Relaxed structures: GeSi9

In GeSi9, one Si atom in 27 (site 3 of 9) was replaced by B, P or In. All runs used one cell of 30 atoms, in which the atoms and the lattice relaxed.

B substituting for Si (site 3 of 9) in GeSi9 (Cm), 1 in 27, relaxed in r2SCAN (VASP):
30
Lattice="-5.7496 3.3208 -0.0006 5.7484 3.3188 0.0011 -1.9185 -1.1076 -15.55" pbc="T T T"
Si -1.916 1.091 -14.807
Si 1.925 1.112 -14.806
Si -0.014 4.435 -14.806
Si 0.005 0.003 -14.014
Si -1.919 3.311 -14.026
Si 1.906 3.322 -14.025
Si 0.001 0.001 -11.653
Si -1.919 3.315 -11.67
Si 1.911 3.32 -11.67
Si -3.83 2.209 -10.879
Si -0.003 2.219 -10.878
Si 3.824 2.208 -10.887
Si -3.826 2.208 -8.521
Si -0.002 2.223 -8.52
Si 3.822 2.207 -8.526
Si -1.903 1.095 -7.739
Si 1.899 1.096 -7.739
Si -0.004 4.444 -7.739
Ge -1.731 1 -5.328
Ge 1.731 0.999 -5.327
Ge -0.001 4.64 -5.328
Si -1.919 3.318 -4.665
Si 1.913 3.319 -4.664
B -0.003 -0.002 -4.623
Si 0.001 0.001 -2.565
Si -1.914 3.321 -2.329
Si 1.918 3.321 -2.328
Si -3.869 2.236 -1.613
Si 0.001 2.17 -1.613
Si 3.869 2.234 -1.612

B substituting for Si (site 3 of 9) in GeSi9 (Cm), 1 in 27, relaxed in PBEsol (VASP):
30
Lattice="-5.744 3.3181 -0.0004 5.7425 3.3154 0.0008 -1.9159 -1.1062 -15.5231" pbc="T T T"
Si -1.913 1.089 -14.784
Si 1.924 1.111 -14.783
Si -0.015 4.432 -14.783
Si 0.006 0.003 -13.988
Si -1.918 3.306 -14.004
Si 1.903 3.32 -14.003
Si -1.917 3.312 -11.651
Si 1.908 3.317 -11.65
Si 0.002 0.001 -11.629
Si -3.825 2.207 -10.857
Si -0.003 2.218 -10.856
Si 3.819 2.205 -10.868
Si -3.822 2.206 -8.501
Si -0.002 2.221 -8.501
Si 3.818 2.204 -8.509
Si -1.902 1.094 -7.719
Si 1.898 1.096 -7.719
Si -0.005 4.439 -7.719
Ge -1.721 0.995 -5.313
Ge 1.723 0.995 -5.311
Ge 0 4.646 -5.312
Si -1.916 3.316 -4.665
Si 1.912 3.317 -4.664
B -0.002 -0.001 -4.622
Si 0.001 0.001 -2.574
Si -1.912 3.318 -2.326
Si 1.916 3.319 -2.326
Si -3.869 2.237 -1.615
Si 0.001 2.164 -1.614
Si 3.869 2.234 -1.614

P substituting for Si (site 3 of 9) in GeSi9 (Cm), 1 in 27, relaxed in r2SCAN (VASP):
30
Lattice="-5.7913 3.3299 0.0018 5.8031 3.3504 -0.0036 -1.927 -1.1125 -15.6552" pbc="T T T"
Si -1.925 1.099 -14.862
Si 1.948 1.125 -14.862
Si 0.001 4.464 -14.863
Si 0.012 0.007 -14.098
Si -1.919 3.336 -14.104
Si 1.941 3.351 -14.106
Si -1.922 3.336 -11.755
Si 1.94 3.348 -11.757
Si 0.008 0.005 -11.74
Si -3.848 2.222 -10.983
Si 0.012 2.237 -10.985
Si 3.874 2.237 -10.999
Si -3.851 2.218 -8.631
Si 0.007 2.236 -8.633
Si 3.866 2.232 -8.64
Si -1.908 1.104 -7.881
Si 1.929 1.114 -7.885
Si 0.014 4.476 -7.883
Ge -1.939 1.111 -5.484
Ge 1.946 1.124 -5.485
Ge 0.005 4.445 -5.486
P 0.005 0.003 -4.657
Si -1.92 3.334 -4.613
Si 1.939 3.35 -4.615
Si -0.003 -0.002 -2.336
Si -1.928 3.334 -2.292
Si 1.935 3.344 -2.293
Si -3.862 2.224 -1.557
Si 0.007 2.224 -1.559
Si 3.871 2.235 -1.563

P substituting for Si (site 3 of 9) in GeSi9 (Cm), 1 in 27, relaxed in PBEsol (VASP):
30
Lattice="-5.7875 3.3267 0.0024 5.8003 3.3488 -0.0048 -1.9236 -1.1106 -15.6316" pbc="T T T"
Si -1.922 1.097 -14.838
Si 1.949 1.125 -14.839
Si 0.001 4.462 -14.84
Si 0.015 0.009 -14.076
Si -1.916 3.332 -14.085
Si 1.941 3.35 -14.088
Si 0.01 0.006 -11.719
Si -1.92 3.333 -11.738
Si 1.939 3.346 -11.74
Si -3.843 2.22 -10.968
Si 0.014 2.237 -10.97
Si 3.873 2.236 -10.987
Si -3.846 2.216 -8.618
Si 0.009 2.237 -8.62
Si 3.863 2.23 -8.63
Si -1.904 1.103 -7.871
Si 1.929 1.113 -7.876
Si 0.016 4.475 -7.873
Ge -1.933 1.109 -5.476
Ge 1.946 1.124 -5.478
Ge 0.006 4.447 -5.479
P 0.008 0.005 -4.652
Si -1.916 3.332 -4.604
Si 1.94 3.35 -4.606
Si -0.003 -0.002 -2.335
Si -1.926 3.331 -2.283
Si 1.934 3.342 -2.286
Si -3.86 2.223 -1.554
Si 0.008 2.221 -1.556
Si 3.871 2.235 -1.561

In substituting for Si (site 3 of 9) in GeSi9 (Cm), 1 in 27, relaxed in r2SCAN (VASP):
30
Lattice="-5.8218 3.3628 0.0003 5.8204 3.3604 -0.0005 -1.9391 -1.1195 -15.8817" pbc="T T T"
Si -1.941 1.144 -15.045
Si 1.926 1.112 -15.045
Si 0.019 4.47 -15.045
Si -0.009 -0.005 -14.289
Si -1.939 3.375 -14.273
Si 1.952 3.356 -14.273
Si -0.005 -0.003 -11.938
Si -1.94 3.369 -11.914
Si 1.946 3.359 -11.915
Si -3.889 2.247 -11.159
Si 0 2.232 -11.16
Si 3.889 2.246 -11.144
Si -3.893 2.249 -8.8
Si 0 2.228 -8.801
Si 3.893 2.248 -8.791
Si -1.962 1.136 -8.026
Si 1.961 1.132 -8.026
Si 0.001 4.456 -8.026
Ge -2.057 1.188 -5.641
Ge 2.053 1.185 -5.64
Ge -0.001 4.348 -5.641
In -0.004 -0.002 -4.677
Si -1.943 3.362 -4.729
Si 1.939 3.359 -4.729
Si -1.94 3.363 -2.347
Si 1.941 3.361 -2.347
Si 0.003 0.002 -2.156
Si -3.865 2.232 -1.521
Si 3.868 2.233 -1.522
Si 0 2.26 -1.521

In substituting for Si (site 3 of 9) in GeSi9 (Cm), 1 in 27, relaxed in PBEsol (VASP):
30
Lattice="-5.8168 3.3607 0.0006 5.8148 3.3572 -0.0011 -1.936 -1.1177 -15.8555" pbc="T T T"
Si -1.939 1.146 -15.02
Si 1.924 1.111 -15.02
Si 0.021 4.466 -15.02
Si -0.01 -0.006 -14.269
Si -1.937 3.375 -14.25
Si 1.952 3.353 -14.251
Si -0.006 -0.003 -11.921
Si -1.939 3.367 -11.893
Si 1.945 3.355 -11.894
Si -3.887 2.246 -11.144
Si 0 2.229 -11.144
Si 3.886 2.244 -11.124
Si -3.89 2.248 -8.786
Si 0 2.225 -8.787
Si 3.891 2.246 -8.774
Si -1.96 1.136 -8.013
Si 1.958 1.131 -8.013
Si 0.002 4.452 -8.014
Ge -2.05 1.188 -5.629
Ge 2.049 1.183 -5.629
Ge 0.001 4.349 -5.63
In -0.003 -0.002 -4.667
Si -1.94 3.362 -4.722
Si 1.939 3.357 -4.722
Si -1.939 3.361 -2.345
Si 1.94 3.358 -2.345
Si 0.004 0.002 -2.149
Si -3.859 2.23 -1.52
Si 3.862 2.23 -1.52
Si -0.001 2.261 -1.52
